Computed properties of Rh3Te2 (R32)

Rh3Te2 was modelled from Pt3Te2 (R32) by replacing Pt by Rh.

We optimised the atoms and lattice with plane-wave r2SCAN in VASP, keeping the symmetry. We then ran the hybrid HSE06 (VASP) on the result. For comparison we relaxed it with PBEsol (VASP) and the machine-learned potential PET-OMat-S.

Computing times, on virtual CPUs of a shared Intel Xeon server
Method | k-points | One run
r2SCAN (VASP) | 8×8×8 | not given
r2SCAN (GPAW) | 8×8×8 | 2.9 min on 6 CPUs
PBEsol (VASP) | 8×8×8 | not given
SCAN (VASP) | 8×8×8 | not given
mBEEF (VASP) | 8×8×8 | not given
HSE06 (VASP) | 8×8×8 | not given
HSEsol (VASP) | 8×8×8 | not given
PET-OMat-S | n/a | under 1 s on 1 CPU
PBEsol+DMFT (w2dynamics) | 10×10×10 | not given
One run is the wall time to compute the 5-atom cell from scratch, at fixed geometry with those k-points, plus any analysis of its bands, orbitals and charges, which differs between methods. HSE06 (VASP) takes its exact exchange from every second k-point along each axis. HSEsol (VASP) takes its exact exchange from every second k-point along each axis. DMFT's k-points and times are for primitive cells, which can have fewer atoms, and one run covers its bands and all the iterations of its loop.

HSE06 tends to make a metal's bands too wide and its moments too large, so a GGA is often nearer to measurement. The density of states is a broadened average over interpolated bands, and can be 20% or more from the value at the Fermi level itself.

data_Rh3Te2
_symmetry_space_group_name_H-M 'R32'
_symmetry_Int_Tables_number 155
_cell_length_a 6.57
_cell_length_b 6.57
_cell_length_c 8.043
_cell_angle_alpha 90
_cell_angle_beta 90
_cell_angle_gamma 120
loop_
_atom_site_label
_atom_site_fract_x
_atom_site_fract_y
_atom_site_fract_z
Te1 0 0 0.2613
Rh1 0 0.2488 0

At 0 K, PBEsol finds no imaginary vibration at the zone centre.

Formation energy (eV/atom): r2SCAN gives −0.247, PBEsol gives −0.185, PET-OMat-S gives −0.209
Volume per atom (Å³): r2SCAN gives 20.05, PBEsol gives 19.50, PET-OMat-S gives 20.49
Bulk modulus (GPa): PET-OMat-S gives 105
Density of states at E_F (states/eV per atom): r2SCAN gives 0.61, HSE06 gives 0.44, PBEsol gives 0.65
Highest phonon at Γ (cm⁻¹): PBEsol gives 226, PET-OMat-S gives 207

It has no band gap in r2SCAN, and the states at the Fermi level are mainly Rh d. It has none in HSE06 or HSEsol either. Local-orbital LDA in the program SIESTA disagrees on the formation energy, giving −0.019 eV/atom. mBEEF in the program VASP disagrees on the formation energy, giving −0.376 eV/atom. Dynamical mean-field theory (PBEsol+DMFT in w2dynamics; U = 4.5 eV and J = 0.67 eV on Rh d; a static U of 2 eV on Te p) describes the paramagnet at 600 K. Such results depend on U and J, and some true Mott insulators stay metals. The paramagnet is a Fermi liquid. It has a mass enhancement of 1.1 and no large unscreened d moment.